Trigonal SnSi7C8 from first principles

The starting structure is that of SiC (P6_3mc), with 1/8 of the Si replaced by Sn in one ordered arrangement.

How was it computed?
PBE: plane-wave DFT (VASP), gave the structure
HSE06@PBE: hybrid DFT (GPAW), at the PBE geometry
PET-OMat-S+D3(BJ): machine-learned potential, relaxed for itself

Computing times, on virtual CPUs of a shared server
Method | k-points | One run
PBE (VASP) | 9×9×1 | not given
r2SCAN (VASP) | 9×9×1 | not given
HSE06@PBE (GPAW) | 5×5×1 | 79 s on 2 CPUs
PET-OMat-S+D3(BJ) | n/a | under 1 s on 1 CPU
One run is the wall time to compute the 16-atom cell from scratch, at fixed geometry with those k-points, plus any analysis of its bands, orbitals and charges, which differs between methods.

The HSE06@PBE k-mesh misses a band edge, which was reached by a step of 0.29 eV along the PBE bands. The formation energy's elemental references include diamond-cubic C.

What does the calculation predict?
Property | PBE | HSE06@PBE | PET-OMat-S+D3(BJ)
Band gap (eV) | 0.85 | 1.74 | n/a
Formation energy (eV/atom) | −0.061 | n/a | −0.102
Volume per atom (Å³) | 11.18 | n/a | 10.93
Bulk modulus (GPa) | n/a | n/a | 202

In PBE the gap is indirect; the valence edge is mainly C p; the conduction edge is mainly Si p and C s.

What is known of its stability?
At 0 K, PET-OMat-S+D3(BJ) finds no imaginary vibration in a supercell of 64 atoms.

Where are the atoms?
The crystal is trigonal (P3m1). Its primitive cell in extended XYZ format, in Å:
16
Lattice="0 2.7328 1.5778 0 -2.7328 1.5778 20.748 0 0" pbc="T T T"
C 7.676 0.911 1.578
C 2.629 -0.911 1.578
C 5.16 0 0
C 0.114 0 0
C 18.331 0.911 1.578
C 12.702 -0.911 1.578
C 15.865 0 0
C 10.207 0 0
Si 9.58 0.911 1.578
Si 4.533 -0.911 1.578
Si 7.057 0 0
Si 2.01 0 0
Si 20.234 0.911 1.578
Si 17.714 0 0
Si 12.107 0 0
Sn 14.917 -0.911 1.578